Relaxed structures: RuAs2

In RuAs2, every Ru atom was replaced by Fe or Os. Each began in the structure of RuAs2, and the atoms and the lattice relaxed within its symmetry.

RuAs2 (Pnnm), relaxed in LDA (VASP):
{"group": "Pnnm", "cell": {"a": 5.406, "b": 6.141, "c": 2.954}, "sites": [["As", "4g", 0.171, 0.3648, 0], ["Ru", "2a", 0, 0, 0]]}

FeAs2 (Pnnm), relaxed in LDA (VASP):
{"group": "Pnnm", "cell": {"a": 5.219, "b": 5.874, "c": 2.827}, "sites": [["As", "4g", 0.1799, 0.36, 0], ["Fe", "2a", 0, 0, 0]]}

OsAs2 (Pnnm), relaxed in LDA (VASP):
{"group": "Pnnm", "cell": {"a": 5.408, "b": 6.172, "c": 3.001}, "sites": [["As", "4g", 0.1703, 0.3649, 0], ["Os", "2a", 0, 0, 0]]}

FeAs2 (Pnnm), held on the lattice of RuAs2, relaxed in LDA (VASP):
{"group": "Pnnm", "cell": {"a": 5.406, "b": 6.141, "c": 2.954}, "sites": [["As", "4g", 0.1828, 0.3612, 0], ["Fe", "2a", 0, 0, 0]]}

FeAs2 (Pnnm), held on the lattice of RuAs2, relaxed in PBE (GPAW):
{"group": "Pnnm", "cell": {"a": 5.486, "b": 6.241, "c": 3.009}, "sites": [["As", "4g", 0.1808, 0.3625, 0], ["Fe", "2a", 0, 0, 0]]}
